Relaxed structures: Ac2MnNiO6

One point defect at a time was put into Ac2MnNiO6: Ni-on-Mn antisite; Ni vacancy. The perfect cell has 40 atoms. Its lattice was held, and the atoms relaxed.

Ac2MnNiO6 (C2/m), spin-polarized, relaxed in r2SCAN+rVV10:
{"group": "C2/m", "cell": {"a": 9.569, "b": 5.521, "c": 5.534, "beta": 125.33}, "sites": [["Ac", "4i", 0.25, 0.5, 0.25], ["Mn", "2d", 0, 0.5, 0.5], ["Ni", "2a", 0, 0, 0], ["O", "4i", 0.2432, 0.5, 0.7598], ["O", "8j", 0.0083, 0.2567, 0.2653]]}

A neutral Ni-on-Mn antisite in Ac2MnNiO6 (C2/m), 40-atom cell, spin-polarized, relaxed in r2SCAN:
{"group": "C2/m", "cell": {"a": 11.105, "b": 11.078, "c": 9.6, "beta": 125.33}, "sites": [["Ac", "4i", 0.124, 0, 0.2511], ["Ac", "4i", 0.1267, 0.5, 0.2511], ["Ac", "8j", 0.1244, 0.2483, 0.7489], ["Mn", "2d", 0, 0.5, 0.5], ["Mn", "4g", 0, 0.2501, 0], ["Ni", "2c", 0, 0, 0.5], ["Ni", "4f", 0.25, 0.25, 0.5], ["Ni", "4i", 0.2496, 0.5, 0.9984], ["O", "4i", 0.1329, 0.5, 0.7426], ["O", "4i", 0.1345, 0, 0.7437], ["O", "8j", 0.1154, 0.1223, 0.4867], ["O", "8j", 0.1155, 0.1285, 0.9884], ["O", "8j", 0.1157, 0.3716, 0.9886], ["O", "8j", 0.1159, 0.3782, 0.4886], ["O", "8j", 0.1331, 0.2502, 0.2436]]}

A neutral Ni-on-Mn antisite in Ac2MnNiO6 (C2/m), 40-atom cell, spin-polarized, relaxed in PBEsol:
{"group": "C2/m", "cell": {"a": 11.01, "b": 10.978, "c": 9.515, "beta": 125.34}, "sites": [["Ac", "4i", 0.124, 0, 0.2519], ["Ac", "4i", 0.1278, 0.5, 0.2516], ["Ac", "8j", 0.1241, 0.2477, 0.7483], ["Mn", "2d", 0, 0.5, 0.5], ["Mn", "4g", 0, 0.2501, 0], ["Ni", "2c", 0, 0, 0.5], ["Ni", "4f", 0.25, 0.25, 0.5], ["Ni", "4i", 0.2497, 0.5, 0.9982], ["O", "4i", 0.1316, 0.5, 0.7446], ["O", "4i", 0.1331, 0, 0.7464], ["O", "8j", 0.1178, 0.1276, 0.9914], ["O", "8j", 0.1179, 0.3723, 0.9912], ["O", "8j", 0.1182, 0.3772, 0.4911], ["O", "8j", 0.12, 0.1243, 0.4915], ["O", "8j", 0.1317, 0.2499, 0.2466]]}

A neutral Ni-on-Mn antisite in Ac2MnNiO6 (C2/m), 40-atom cell, spin-polarized, relaxed in r2SCAN+rVV10:
{"group": "C2/m", "cell": {"a": 11.069, "b": 11.042, "c": 9.569, "beta": 125.33}, "sites": [["Ac", "4i", 0.124, 0, 0.2511], ["Ac", "4i", 0.127, 0.5, 0.2511], ["Ac", "8j", 0.1245, 0.2483, 0.7489], ["Mn", "2d", 0, 0.5, 0.5], ["Mn", "4g", 0, 0.2501, 0], ["Ni", "2c", 0, 0, 0.5], ["Ni", "4f", 0.25, 0.25, 0.5], ["Ni", "4i", 0.2495, 0.5, 0.9984], ["O", "4i", 0.1301, 0.5, 0.7429], ["O", "4i", 0.1315, 0, 0.7441], ["O", "8j", 0.1173, 0.1283, 0.9915], ["O", "8j", 0.1173, 0.1224, 0.4902], ["O", "8j", 0.1174, 0.3717, 0.9916], ["O", "8j", 0.1176, 0.378, 0.4916], ["O", "8j", 0.1303, 0.2501, 0.244]]}

A neutral Ni vacancy in Ac2MnNiO6 (C2/m), 40-atom cell, spin-polarized, relaxed in r2SCAN:
{"group": "C2/m", "cell": {"a": 11.105, "b": 11.078, "c": 9.6, "beta": 125.33}, "sites": [["Ac", "4i", 0.12, 0, 0.7556], ["Ac", "4i", 0.1352, 0.5, 0.7551], ["Ac", "8j", 0.1225, 0.2429, 0.2446], ["Mn", "4e", 0.25, 0.25, 0], ["Mn", "4i", 0.2471, 0.5, 0.4928], ["Ni", "2b", 0, 0.5, 0], ["Ni", "4h", 0, 0.2502, 0.5], ["O", "4i", 0.1057, 0.5, 0.24], ["O", "4i", 0.1308, 0, 0.276], ["O", "8j", 0.1178, 0.2506, 0.7535], ["O", "8j", 0.1298, 0.3776, 0.5032], ["O", "8j", 0.1315, 0.3743, 0.0121], ["O", "8j", 0.1363, 0.1328, 0.0065], ["O", "8j", 0.1365, 0.1217, 0.5173]]}

A neutral Ni vacancy in Ac2MnNiO6 (C2/m), 40-atom cell, spin-polarized, relaxed in PBEsol:
{"group": "C2/m", "cell": {"a": 11.01, "b": 10.978, "c": 9.515, "beta": 125.34}, "sites": [["Ac", "4i", 0.1201, 0, 0.757], ["Ac", "4i", 0.1359, 0.5, 0.7554], ["Ac", "8j", 0.1223, 0.2432, 0.2437], ["Mn", "4e", 0.25, 0.25, 0], ["Mn", "4i", 0.2474, 0.5, 0.4919], ["Ni", "2b", 0, 0.5, 0], ["Ni", "4h", 0, 0.2503, 0.5], ["O", "4i", 0.1016, 0.5, 0.2416], ["O", "4i", 0.1296, 0, 0.2756], ["O", "8j", 0.1145, 0.2508, 0.752], ["O", "8j", 0.1305, 0.3761, 0.5067], ["O", "8j", 0.1339, 0.3741, 0.0163], ["O", "8j", 0.1359, 0.1319, 0.0075], ["O", "8j", 0.1367, 0.1225, 0.5202]]}

A neutral Ni vacancy in Ac2MnNiO6 (C2/m), 40-atom cell, spin-polarized, relaxed in r2SCAN+rVV10:
{"group": "C2/m", "cell": {"a": 11.069, "b": 11.042, "c": 9.569, "beta": 125.33}, "sites": [["Ac", "4i", 0.1199, 0, 0.7555], ["Ac", "4i", 0.1349, 0.5, 0.755], ["Ac", "8j", 0.1225, 0.2428, 0.2446], ["Mn", "4e", 0.25, 0.25, 0], ["Mn", "4i", 0.2471, 0.5, 0.493], ["Ni", "2b", 0, 0.5, 0], ["Ni", "4h", 0, 0.2502, 0.5], ["O", "4i", 0.1081, 0.5, 0.2404], ["O", "4i", 0.1317, 0, 0.2749], ["O", "8j", 0.1195, 0.2506, 0.7533], ["O", "8j", 0.1288, 0.3775, 0.5016], ["O", "8j", 0.1304, 0.3745, 0.01], ["O", "8j", 0.1351, 0.1219, 0.5149], ["O", "8j", 0.1351, 0.1324, 0.005]]}
